Computed properties of Sn5ZnP2BiAs (Amm2)

This crystal was built from Cd5ZnP2As2 (Cmm2; itself made from Cd3As2 by substitution) by replacing 50% of the As by Bi in an ordered pattern, then replacing Cd by Sn.

Method
VASP relaxed the cell in PBEsol, with PBE PAW potentials (P, Zn, As, Sn_d, Bi_d), a 500 eV cutoff, Gaussian smearing of 0.1 eV. A copy was also relaxed with the machine-learned potential PET-MAD-S 1.6.

Computing times, on virtual CPUs of a shared server
Method | k-points | One run
PBEsol (VASP) | 5×5×5 | 2.5 min on 4 CPUs
r2SCAN+D3(BJ) (VASP) | 5×5×5 | 7.1 min on 6 CPUs
HSE06 (VASP) | 3×3×3 | 14 min on 4 CPUs
PET-MAD-S 1.6 | n/a | under 1 s on 1 CPU
One run is the wall time to compute the 10-atom cell from scratch, at fixed geometry with those k-points, plus any analysis of its bands, orbitals and charges, which differs between methods.

A machine-learned potential finds that this structure, once disturbed, distorts and gains at least 55 meV per atom. The density of states is a broadened average over interpolated bands, and can be 20% or more from the value at the Fermi level itself. The formation energy's elemental references include orthorhombic P.

Structure
data_Sn5ZnP2BiAs
_symmetry_space_group_name_H-M 'Amm2'
_symmetry_Int_Tables_number 38
_cell_length_a 7.2
_cell_length_b 8.002
_cell_length_c 8.985
_cell_angle_alpha 90
_cell_angle_beta 90
_cell_angle_gamma 90
loop_
_atom_site_label
_atom_site_fract_x
_atom_site_fract_y
_atom_site_fract_z
P1 0 0.281 0.0396
Zn1 0 0 0.027
Bi1 0.5 0 0.0767
As1 0.5 0 0.7596
Sn1 0.5 0 0.4551
Sn2 0.2392 0.2307 0.2756

Properties
Property | PBEsol | PET-MAD-S 1.6
Formation energy (eV/atom) | 0.137 | 0.215
Volume per atom (Å³) | 25.89 | 27.40
Density of states at E_F (states/eV per atom) | 0.44 | n/a
Highest phonon at Γ (cm⁻¹) | n/a | 393

It has no band gap in PBEsol.

Stability
At 0 K, local-orbital PBE in the program CP2K finds it unstable, with imaginary vibration at the zone centre (down to 61i cm⁻¹). In PBEsol it is unstable against its elements.